Relaxed structures: Hf2MoFe3

One point defect at a time was put into Hf2MoFe3: Fe-on-Hf antisite; Mo-on-Hf antisite. The perfect cell has 24 atoms. Its lattice was held, and the atoms relaxed.

A neutral Fe-on-Hf antisite in Hf2MoFe3 (R-3m), 24-atom cell, spin-polarized, not the ground state, relaxed in r2SCAN:
{"group": "R3m", "cell": {"a": 10.096, "c": 12.549}, "sites": [["Fe", "3a", 0, 0, 0.3791], ["Fe", "9b", 0.0829, 0.1658, 0.1675], ["Fe", "9b", 0.1667, 0.0833, 0.8325], ["Fe", "18c", 0.0846, 0.4172, 0.1662], ["Hf", "3a", 0, 0, 0.6176], ["Hf", "9b", 0.0019, 0.501, 0.3741], ["Hf", "9b", 0.1699, 0.3398, 0.9612], ["Mo", "3a", 0, 0, 0.9997], ["Mo", "9b", 0.0024, 0.5012, 0.0002]]}

A neutral Fe-on-Hf antisite in Hf2MoFe3 (R-3m), 24-atom cell, spin-polarized, not the ground state, relaxed in PBEsol:
{"group": "R3m", "cell": {"a": 10.088, "c": 11.645}, "sites": [["Fe", "3a", 0, 0, 0.6348], ["Fe", "9b", 0.0831, 0.1663, 0.1675], ["Fe", "9b", 0.1632, 0.0816, 0.8325], ["Fe", "18c", 0.0015, 0.2521, 0.4982], ["Hf", "3a", 0, 0, 0.3935], ["Hf", "9b", 0.0069, 0.5034, 0.3702], ["Hf", "9b", 0.169, 0.3379, 0.9587], ["Mo", "3a", 0, 0, 0.0036], ["Mo", "9b", 0.1696, 0.3393, 0.3308]]}

A neutral Mo-on-Hf antisite in Hf2MoFe3 (R-3m), 24-atom cell, spin-polarized, not the ground state, relaxed in r2SCAN:
{"group": "R3m", "cell": {"a": 10.096, "c": 12.549}, "sites": [["Fe", "9b", 0.0827, 0.1654, 0.166], ["Fe", "9b", 0.1674, 0.0837, 0.8324], ["Fe", "18c", 0.0838, 0.4163, 0.1683], ["Hf", "3a", 0, 0, 0.618], ["Hf", "9b", 0.0017, 0.5009, 0.3747], ["Hf", "9b", 0.1679, 0.3359, 0.96], ["Mo", "3a", 0, 0, 0.3707], ["Mo", "3a", 0, 0, 0.998], ["Mo", "9b", 0.0089, 0.5045, 0.0013]]}

A neutral Mo-on-Hf antisite in Hf2MoFe3 (R-3m), 24-atom cell, spin-polarized, not the ground state, relaxed in PBEsol:
{"group": "R3m", "cell": {"a": 10.088, "c": 11.645}, "sites": [["Fe", "9b", 0.0831, 0.1662, 0.1681], ["Fe", "9b", 0.1639, 0.082, 0.8331], ["Fe", "18c", 0.0017, 0.2507, 0.4981], ["Hf", "3a", 0, 0, 0.3868], ["Hf", "9b", 0.0037, 0.5018, 0.372], ["Hf", "9b", 0.1676, 0.3352, 0.9591], ["Mo", "3a", 0, 0, 0.0016], ["Mo", "3a", 0, 0, 0.6325], ["Mo", "9b", 0.1692, 0.3384, 0.3313]]}
